Relaxed structures: C4H8I4Sn

Biaxial strain was applied to C4H8I4Sn in the (110) plane. Positive strain is tensile. The atoms and the rest of the lattice relaxed, so that the only stress is the imposed one.

C4H8I4Sn (P-421c), relaxed in HSE06+D3 (VASP):
{"group": "P-42_1c", "cell": {"a": 9.501, "c": 7.392}, "sites": [["C", "8e", 0.1057, 0.1502, 0.6692], ["H", "8e", 0.0348, 0.1951, 0.7694], ["H", "8e", 0.1535, 0.2337, 0.5895], ["I", "8e", 0.0568, 0.7256, 0.1827], ["Sn", "2b", 0, 0, 0.5]]}

C4H8I4Sn (P-421c), relaxed in rVV10 (our DFT code):
{"group": "P-42_1c", "cell": {"a": 9.272, "c": 7.263}, "sites": [["C", "8e", 0.1064, 0.1585, 0.6752], ["H", "8e", 0.0333, 0.2034, 0.7787], ["H", "8e", 0.1567, 0.2443, 0.5945], ["I", "8e", 0.0614, 0.7168, 0.1695], ["Sn", "2b", 0, 0, 0.5]]}

C4H8I4Sn (P-421c), relaxed in optPBE-vdW (VASP):
{"group": "P-42_1c", "cell": {"a": 9.481, "c": 7.418}, "sites": [["C", "8e", 0.1057, 0.1542, 0.6709], ["H", "8e", 0.0346, 0.1989, 0.7722], ["H", "8e", 0.155, 0.2379, 0.5913], ["I", "8e", 0.0582, 0.7218, 0.1776], ["Sn", "2b", 0, 0, 0.5]]}

C4H8I4Sn (P-421c), relaxed in r2SCAN+D3(BJ)-ATM (our DFT code):
{"group": "P-42_1c", "cell": {"a": 9.342, "c": 7.334}, "sites": [["C", "8e", 0.105, 0.1552, 0.6706], ["H", "8e", 0.0334, 0.2006, 0.772], ["H", "8e", 0.1548, 0.2396, 0.5908], ["I", "8e", 0.059, 0.7224, 0.178], ["Sn", "2b", 0, 0, 0.5]]}

C4H8I4Sn (P-421c), relaxed in LDA (CP2K):
{"group": "P-42_1c", "cell": {"a": 9.071, "c": 7.048}, "sites": [["C", "8e", 0.1046, 0.1579, 0.6738], ["H", "8e", 0.0301, 0.2044, 0.7809], ["H", "8e", 0.1567, 0.246, 0.5911], ["I", "8e", 0.0609, 0.7159, 0.1672], ["Sn", "2b", 0, 0, 0.5]]}

C4H8I4Sn (P-421c), +0.5% biaxial strain in the (110) plane, relaxed in HSE06+D3 (VASP):
{"group": "Ccc2", "cell": {"a": 13.41, "b": 13.523, "c": 7.429}, "sites": [["C", "8d", 0.1219, 0.272, 0.3317], ["C", "8d", 0.2273, 0.1227, 0.6684], ["H", "8d", 0.0559, 0.2895, 0.4106], ["H", "8d", 0.1349, 0.3296, 0.232], ["H", "8d", 0.169, 0.1355, 0.7675], ["H", "8d", 0.2096, 0.0576, 0.5887], ["I", "8d", 0.0849, 0.1417, 0.1839], ["I", "8d", 0.1419, 0.4151, 0.817], ["Sn", "4c", 0.25, 0.25, 0.5005]]}

C4H8I4Sn (P-421c), +0.5% biaxial strain in the (110) plane, relaxed in rVV10 (our DFT code):
{"group": "Ccc2", "cell": {"a": 13.069, "b": 13.176, "c": 7.297}, "sites": [["C", "8d", 0.1176, 0.276, 0.3252], ["C", "8d", 0.2231, 0.1182, 0.675], ["H", "8d", 0.0489, 0.2938, 0.4045], ["H", "8d", 0.1321, 0.3346, 0.2222], ["H", "8d", 0.1639, 0.1326, 0.7777], ["H", "8d", 0.205, 0.0506, 0.5943], ["I", "8d", 0.0782, 0.1395, 0.1705], ["I", "8d", 0.1401, 0.4226, 0.8302], ["Sn", "4c", 0.25, 0.25, 0.5007]]}

C4H8I4Sn (P-421c), +0.5% biaxial strain in the (110) plane, relaxed in r2SCAN+D3(BJ) (our DFT code):
{"group": "Ccc2", "cell": {"a": 13.141, "b": 13.244, "c": 7.355}, "sites": [["C", "8d", 0.1196, 0.2747, 0.3294], ["C", "8d", 0.2246, 0.1202, 0.6708], ["H", "8d", 0.0518, 0.2921, 0.4078], ["H", "8d", 0.1331, 0.3328, 0.2278], ["H", "8d", 0.1659, 0.1335, 0.7721], ["H", "8d", 0.2068, 0.0534, 0.5912], ["I", "8d", 0.0819, 0.1402, 0.1789], ["I", "8d", 0.1405, 0.4187, 0.8216], ["Sn", "4c", 0.25, 0.25, 0.5007]]}

C4H8I4Sn (P-421c), +0.5% biaxial strain in the (110) plane, relaxed in optPBE-vdW (VASP):
{"group": "Ccc2", "cell": {"a": 13.365, "b": 13.478, "c": 7.453}, "sites": [["C", "8d", 0.1199, 0.2742, 0.3298], ["C", "8d", 0.2252, 0.1207, 0.6705], ["H", "8d", 0.0528, 0.2909, 0.4084], ["H", "8d", 0.1332, 0.3319, 0.2292], ["H", "8d", 0.167, 0.134, 0.7712], ["H", "8d", 0.2077, 0.0546, 0.591], ["I", "8d", 0.0824, 0.1406, 0.1781], ["I", "8d", 0.1405, 0.4182, 0.8216], ["Sn", "4c", 0.25, 0.25, 0.5006]]}

C4H8I4Sn (P-421c), +0.5% biaxial strain in the (110) plane, relaxed in LDA (CP2K):
{"group": "Ccc2", "cell": {"a": 12.768, "b": 12.896, "c": 7.089}, "sites": [["C", "8d", 0.1187, 0.2766, 0.3269], ["C", "8d", 0.2228, 0.1193, 0.6735], ["H", "8d", 0.0477, 0.2943, 0.4079], ["H", "8d", 0.1331, 0.337, 0.2208], ["H", "8d", 0.1619, 0.1334, 0.7797], ["H", "8d", 0.2044, 0.0498, 0.5908], ["I", "8d", 0.0784, 0.1391, 0.1676], ["I", "8d", 0.1389, 0.4226, 0.8323], ["Sn", "4c", 0.25, 0.25, 0.501]]}

C4H8I4Sn (P-421c), +1% biaxial strain in the (110) plane, relaxed in HSE06+D3 (VASP):
{"group": "Ccc2", "cell": {"a": 13.362, "b": 13.59, "c": 7.466}, "sites": [["C", "8d", 0.122, 0.2731, 0.3323], ["C", "8d", 0.2261, 0.1234, 0.6682], ["H", "8d", 0.0555, 0.2905, 0.4101], ["H", "8d", 0.1357, 0.3306, 0.234], ["H", "8d", 0.1677, 0.1367, 0.7668], ["H", "8d", 0.2078, 0.0588, 0.5887], ["I", "8d", 0.0851, 0.144, 0.1832], ["I", "8d", 0.143, 0.4154, 0.8161], ["Sn", "4c", 0.25, 0.25, 0.5012]]}

C4H8I4Sn (P-421c), +1% biaxial strain in the (110) plane, relaxed in rVV10 (our DFT code):
{"group": "Ccc2", "cell": {"a": 13.023, "b": 13.242, "c": 7.334}, "sites": [["C", "8d", 0.1175, 0.276, 0.3259], ["C", "8d", 0.2225, 0.1188, 0.6746], ["H", "8d", 0.0482, 0.2934, 0.404], ["H", "8d", 0.1323, 0.3345, 0.2238], ["H", "8d", 0.1629, 0.1332, 0.7765], ["H", "8d", 0.204, 0.0517, 0.5939], ["I", "8d", 0.0791, 0.1401, 0.1709], ["I", "8d", 0.1407, 0.4228, 0.8297], ["Sn", "4c", 0.25, 0.25, 0.5016]]}

C4H8I4Sn (P-421c), +1% biaxial strain in the (110) plane, relaxed in r2SCAN+D3(BJ) (our DFT code):
{"group": "Ccc2", "cell": {"a": 13.083, "b": 13.31, "c": 7.391}, "sites": [["C", "8d", 0.1196, 0.2755, 0.3302], ["C", "8d", 0.2235, 0.1208, 0.6706], ["H", "8d", 0.0511, 0.2924, 0.4074], ["H", "8d", 0.1337, 0.3338, 0.2303], ["H", "8d", 0.1647, 0.1344, 0.7714], ["H", "8d", 0.2051, 0.0546, 0.5911], ["I", "8d", 0.0827, 0.1424, 0.1777], ["I", "8d", 0.1412, 0.4191, 0.8205], ["Sn", "4c", 0.25, 0.25, 0.5017]]}

C4H8I4Sn (P-421c), +1% biaxial strain in the (110) plane, relaxed in optPBE-vdW (VASP):
{"group": "Ccc2", "cell": {"a": 13.324, "b": 13.545, "c": 7.49}, "sites": [["C", "8d", 0.1199, 0.2743, 0.3303], ["C", "8d", 0.2245, 0.1213, 0.6702], ["H", "8d", 0.0523, 0.2908, 0.4078], ["H", "8d", 0.1336, 0.3318, 0.2306], ["H", "8d", 0.1663, 0.1349, 0.7704], ["H", "8d", 0.2065, 0.0558, 0.5909], ["I", "8d", 0.083, 0.1414, 0.1786], ["I", "8d", 0.1411, 0.4184, 0.8205], ["Sn", "4c", 0.25, 0.25, 0.5012]]}

C4H8I4Sn (P-421c), +1% biaxial strain in the (110) plane, relaxed in LDA (CP2K):
{"group": "Ccc2", "cell": {"a": 12.717, "b": 12.96, "c": 7.125}, "sites": [["C", "8d", 0.1186, 0.2768, 0.3274], ["C", "8d", 0.2219, 0.12, 0.6733], ["H", "8d", 0.047, 0.2943, 0.4069], ["H", "8d", 0.1336, 0.3369, 0.2221], ["H", "8d", 0.1606, 0.1342, 0.7787], ["H", "8d", 0.2032, 0.051, 0.5907], ["I", "8d", 0.0791, 0.1399, 0.168], ["I", "8d", 0.1398, 0.4229, 0.8321], ["Sn", "4c", 0.25, 0.25, 0.5019]]}

C4H8I4Sn (P-421c), +1.5% biaxial strain in the (110) plane, relaxed in HSE06+D3 (VASP):
{"group": "Ccc2", "cell": {"a": 13.338, "b": 13.658, "c": 7.503}, "sites": [["C", "8d", 0.1219, 0.2731, 0.3329], ["C", "8d", 0.2256, 0.124, 0.6677], ["H", "8d", 0.0551, 0.2902, 0.41], ["H", "8d", 0.1357, 0.3306, 0.2354], ["H", "8d", 0.1672, 0.1376, 0.7659], ["H", "8d", 0.2068, 0.0599, 0.5886], ["I", "8d", 0.0856, 0.1448, 0.1838], ["I", "8d", 0.1435, 0.4153, 0.8148], ["Sn", "4c", 0.25, 0.25, 0.5015]]}

C4H8I4Sn (P-421c), +1.5% biaxial strain in the (110) plane, relaxed in rVV10 (our DFT code):
{"group": "Ccc2", "cell": {"a": 12.973, "b": 13.307, "c": 7.37}, "sites": [["C", "8d", 0.1173, 0.276, 0.3266], ["C", "8d", 0.2218, 0.1193, 0.6742], ["H", "8d", 0.0474, 0.2928, 0.4036], ["H", "8d", 0.1323, 0.3344, 0.2254], ["H", "8d", 0.1619, 0.1338, 0.7753], ["H", "8d", 0.2029, 0.0528, 0.5934], ["I", "8d", 0.08, 0.1408, 0.1712], ["I", "8d", 0.1414, 0.423, 0.829], ["Sn", "4c", 0.25, 0.25, 0.5023]]}

C4H8I4Sn (P-421c), +1.5% biaxial strain in the (110) plane, relaxed in r2SCAN+D3(BJ) (our DFT code):
{"group": "Ccc2", "cell": {"a": 13.045, "b": 13.376, "c": 7.428}, "sites": [["C", "8d", 0.1194, 0.2755, 0.3309], ["C", "8d", 0.2229, 0.1215, 0.6702], ["H", "8d", 0.0505, 0.2919, 0.4073], ["H", "8d", 0.1336, 0.3339, 0.232], ["H", "8d", 0.1641, 0.1354, 0.7707], ["H", "8d", 0.2038, 0.0558, 0.591], ["I", "8d", 0.0833, 0.1432, 0.1779], ["I", "8d", 0.1416, 0.4193, 0.819], ["Sn", "4c", 0.25, 0.25, 0.5021]]}

C4H8I4Sn (P-421c), +1.5% biaxial strain in the (110) plane, relaxed in optPBE-vdW (VASP):
{"group": "Ccc2", "cell": {"a": 13.28, "b": 13.612, "c": 7.527}, "sites": [["C", "8d", 0.1197, 0.2742, 0.331], ["C", "8d", 0.2239, 0.1219, 0.6697], ["H", "8d", 0.0516, 0.2903, 0.4076], ["H", "8d", 0.1336, 0.3316, 0.2321], ["H", "8d", 0.1656, 0.1356, 0.7694], ["H", "8d", 0.2055, 0.0568, 0.5906], ["I", "8d", 0.0836, 0.142, 0.1792], ["I", "8d", 0.1415, 0.4185, 0.8195], ["Sn", "4c", 0.25, 0.25, 0.5018]]}

C4H8I4Sn (P-421c), +1.5% biaxial strain in the (110) plane, relaxed in r2SCAN+D3(BJ)-ATM (our DFT code):
{"group": "Ccc2", "cell": {"a": 13.085, "b": 13.413, "c": 7.447}, "sites": [["C", "8d", 0.1197, 0.2755, 0.3314], ["C", "8d", 0.2229, 0.1218, 0.6695], ["H", "8d", 0.051, 0.2916, 0.4079], ["H", "8d", 0.1336, 0.3337, 0.2329], ["H", "8d", 0.164, 0.1356, 0.7694], ["H", "8d", 0.2041, 0.0562, 0.5904], ["I", "8d", 0.0837, 0.1436, 0.1785], ["I", "8d", 0.1423, 0.4187, 0.8189], ["Sn", "4c", 0.25, 0.25, 0.502]]}

C4H8I4Sn (P-421c), +1.5% biaxial strain in the (110) plane, relaxed in LDA (CP2K):
{"group": "Ccc2", "cell": {"a": 12.671, "b": 13.024, "c": 7.16}, "sites": [["C", "8d", 0.1185, 0.2767, 0.328], ["C", "8d", 0.2214, 0.1205, 0.6729], ["H", "8d", 0.0463, 0.2938, 0.4064], ["H", "8d", 0.1337, 0.3367, 0.2237], ["H", "8d", 0.1598, 0.1348, 0.7776], ["H", "8d", 0.2023, 0.052, 0.5904], ["I", "8d", 0.0799, 0.1406, 0.1682], ["I", "8d", 0.1402, 0.423, 0.8314], ["Sn", "4c", 0.25, 0.25, 0.5026]]}

C4H8I4Sn (P-421c), +1.5% biaxial strain in the (110) plane, other dimensions held, relaxed in HSE06+D3 (VASP):
{"group": "Ccc2", "cell": {"a": 13.456, "b": 13.658, "c": 7.503}, "sites": [["C", "8d", 0.1226, 0.273, 0.3333], ["C", "8d", 0.2262, 0.1239, 0.6671], ["H", "8d", 0.0567, 0.2901, 0.4112], ["H", "8d", 0.136, 0.3304, 0.2356], ["H", "8d", 0.168, 0.1371, 0.765], ["H", "8d", 0.208, 0.0597, 0.5878], ["I", "8d", 0.0858, 0.1447, 0.1847], ["I", "8d", 0.1441, 0.4147, 0.8148], ["Sn", "4c", 0.25, 0.25, 0.5009]]}

C4H8I4Sn (P-421c), +1.5% biaxial strain in the (110) plane, other dimensions held, relaxed in rVV10 (our DFT code):
{"group": "Ccc2", "cell": {"a": 13.111, "b": 13.307, "c": 7.37}, "sites": [["C", "8d", 0.1181, 0.2757, 0.3265], ["C", "8d", 0.2231, 0.1193, 0.6739], ["H", "8d", 0.0494, 0.293, 0.4046], ["H", "8d", 0.1327, 0.334, 0.2251], ["H", "8d", 0.1639, 0.1337, 0.7753], ["H", "8d", 0.2047, 0.0525, 0.5938], ["I", "8d", 0.0794, 0.1408, 0.1718], ["I", "8d", 0.1409, 0.4219, 0.8284], ["Sn", "4c", 0.25, 0.25, 0.5013]]}

C4H8I4Sn (P-421c), +1.5% biaxial strain in the (110) plane, other dimensions held, relaxed in r2SCAN+D3(BJ) (our DFT code):
{"group": "Ccc2", "cell": {"a": 13.179, "b": 13.376, "c": 7.428}, "sites": [["C", "8d", 0.1201, 0.2751, 0.3311], ["C", "8d", 0.224, 0.1213, 0.6696], ["H", "8d", 0.0522, 0.2916, 0.4085], ["H", "8d", 0.1337, 0.3334, 0.2319], ["H", "8d", 0.1656, 0.1348, 0.7699], ["H", "8d", 0.2057, 0.0554, 0.5906], ["I", "8d", 0.0835, 0.1427, 0.1789], ["I", "8d", 0.1416, 0.4181, 0.8189], ["Sn", "4c", 0.25, 0.25, 0.5012]]}

C4H8I4Sn (P-421c), +1.5% biaxial strain in the (110) plane, other dimensions held, relaxed in optPBE-vdW (VASP):
{"group": "Ccc2", "cell": {"a": 13.411, "b": 13.612, "c": 7.527}, "sites": [["C", "8d", 0.1205, 0.2743, 0.3312], ["C", "8d", 0.2247, 0.1218, 0.6692], ["H", "8d", 0.0535, 0.291, 0.4085], ["H", "8d", 0.1342, 0.3316, 0.2318], ["H", "8d", 0.1667, 0.1352, 0.7689], ["H", "8d", 0.2069, 0.0565, 0.5903], ["I", "8d", 0.0833, 0.1421, 0.1803], ["I", "8d", 0.1418, 0.4176, 0.8193], ["Sn", "4c", 0.25, 0.25, 0.5011]]}

C4H8I4Sn (P-421c), +1.5% biaxial strain in the (110) plane, other dimensions held, relaxed in LDA (CP2K):
{"group": "Ccc2", "cell": {"a": 12.832, "b": 13.024, "c": 7.16}, "sites": [["C", "8d", 0.1192, 0.2763, 0.3285], ["C", "8d", 0.2227, 0.1204, 0.672], ["H", "8d", 0.0485, 0.2934, 0.4085], ["H", "8d", 0.1335, 0.3365, 0.2242], ["H", "8d", 0.1617, 0.1342, 0.7766], ["H", "8d", 0.2045, 0.0516, 0.5898], ["I", "8d", 0.0798, 0.1404, 0.169], ["I", "8d", 0.1402, 0.4217, 0.8308], ["Sn", "4c", 0.25, 0.25, 0.5014]]}
